Relaxed structures: Ag2HgI4

In Ag2HgI4, one Hg atom in 8 was replaced by Zn or Cd. All runs used one cell of 56 atoms, in which the atoms and the lattice relaxed.

Zn substituting for Hg in Ag2HgI4 (I-42m), 1 in 8, relaxed in HSE06:
{"group": "I-42m", "cell": {"a": 13.222, "c": 25.479}, "sites": [["Ag", "16j", 0.0001, 0.2505, 0.625], ["Ag", "16j", 0.0012, 0.2468, 0.8767], ["Hg", "2b", 0, 0, 0.5], ["Hg", "4c", 0, 0.5, 0], ["Hg", "8i", 0.2495, 0.2495, 0.2495], ["I", "8i", 0.1181, 0.1181, 0.0571], ["I", "8i", 0.1232, 0.1232, 0.3107], ["I", "8i", 0.1232, 0.1232, 0.8096], ["I", "8i", 0.127, 0.127, 0.5604], ["I", "16j", 0.1219, 0.3744, 0.188], ["I", "16j", 0.1273, 0.3724, 0.4401], ["Zn", "2a", 0, 0, 0]]}

Zn substituting for Hg in Ag2HgI4 (I-42m), 1 in 8, relaxed in PBEsol:
{"group": "I-42m", "cell": {"a": 12.689, "c": 25.0}, "sites": [["Ag", "16j", 0.0001, 0.2506, 0.375], ["Ag", "16j", 0.0018, 0.2467, 0.8766], ["Hg", "2b", 0, 0, 0.5], ["Hg", "4c", 0, 0.5, 0], ["Hg", "8i", 0.2495, 0.2495, 0.2492], ["I", "8i", 0.1166, 0.1166, 0.8083], ["I", "8i", 0.1167, 0.1167, 0.3096], ["I", "8i", 0.1234, 0.1234, 0.056], ["I", "8i", 0.1334, 0.1334, 0.5595], ["I", "16j", 0.115, 0.3809, 0.189], ["I", "16j", 0.1339, 0.3655, 0.4413], ["Zn", "2a", 0, 0, 0]]}

Zn substituting for Hg in Ag2HgI4 (I-42m), 1 in 8, relaxed in r2SCAN:
{"group": "I-42m", "cell": {"a": 12.994, "c": 25.409}, "sites": [["Ag", "16j", 0, 0.2508, 0.625], ["Ag", "16j", 0.0017, 0.2464, 0.8767], ["Hg", "2b", 0, 0, 0.5], ["Hg", "4c", 0, 0.5, 0], ["Hg", "8i", 0.2494, 0.2494, 0.2493], ["I", "8i", 0.1192, 0.1192, 0.8084], ["I", "8i", 0.1193, 0.1193, 0.3099], ["I", "8i", 0.1207, 0.1207, 0.0561], ["I", "8i", 0.1309, 0.1309, 0.5596], ["I", "16j", 0.1176, 0.3781, 0.1889], ["I", "16j", 0.1313, 0.3683, 0.4411], ["Zn", "2a", 0, 0, 0]]}

Cd substituting for Hg in Ag2HgI4 (I-42m), 1 in 8, relaxed in HSE06:
{"group": "I-42m", "cell": {"a": 13.219, "c": 25.629}, "sites": [["Ag", "16j", 0.0001, 0.25, 0.625], ["Ag", "16j", 0.0003, 0.25, 0.875], ["Cd", "2a", 0, 0, 0], ["Hg", "2b", 0, 0, 0.5], ["Hg", "4c", 0, 0.5, 0], ["Hg", "8i", 0.2499, 0.2499, 0.2499], ["I", "8i", 0.1233, 0.1233, 0.3105], ["I", "8i", 0.1233, 0.1233, 0.8104], ["I", "8i", 0.1261, 0.1261, 0.0603], ["I", "8i", 0.1267, 0.1267, 0.5605], ["I", "16j", 0.1231, 0.3767, 0.1894], ["I", "16j", 0.1267, 0.3731, 0.4395]]}

Cd substituting for Hg in Ag2HgI4 (I-42m), 1 in 8, relaxed in PBEsol:
{"group": "I-42m", "cell": {"a": 12.687, "c": 25.127}, "sites": [["Ag", "16j", 0.0001, 0.2501, 0.625], ["Ag", "16j", 0.0009, 0.2498, 0.8751], ["Cd", "2a", 0, 0, 0], ["Hg", "2b", 0, 0, 0.5], ["Hg", "4c", 0, 0.5, 0], ["Hg", "8i", 0.2498, 0.2498, 0.2498], ["I", "8i", 0.1166, 0.1166, 0.8092], ["I", "8i", 0.1167, 0.1167, 0.3095], ["I", "8i", 0.1322, 0.1322, 0.0592], ["I", "8i", 0.1333, 0.1333, 0.5595], ["I", "16j", 0.1163, 0.3831, 0.1903], ["I", "16j", 0.1333, 0.3663, 0.4407]]}

Cd substituting for Hg in Ag2HgI4 (I-42m), 1 in 8, relaxed in r2SCAN:
{"group": "I-42m", "cell": {"a": 12.992, "c": 25.555}, "sites": [["Ag", "16j", 0.0001, 0.25, 0.625], ["Ag", "16j", 0.0008, 0.2499, 0.875], ["Cd", "2a", 0, 0, 0], ["Hg", "2b", 0, 0, 0.5], ["Hg", "4c", 0, 0.5, 0], ["Hg", "8i", 0.2498, 0.2498, 0.2498], ["I", "8i", 0.1193, 0.1193, 0.8093], ["I", "8i", 0.1193, 0.1193, 0.3097], ["I", "8i", 0.1295, 0.1295, 0.0594], ["I", "8i", 0.1307, 0.1307, 0.5596], ["I", "16j", 0.119, 0.3806, 0.1902], ["I", "16j", 0.1307, 0.369, 0.4405]]}
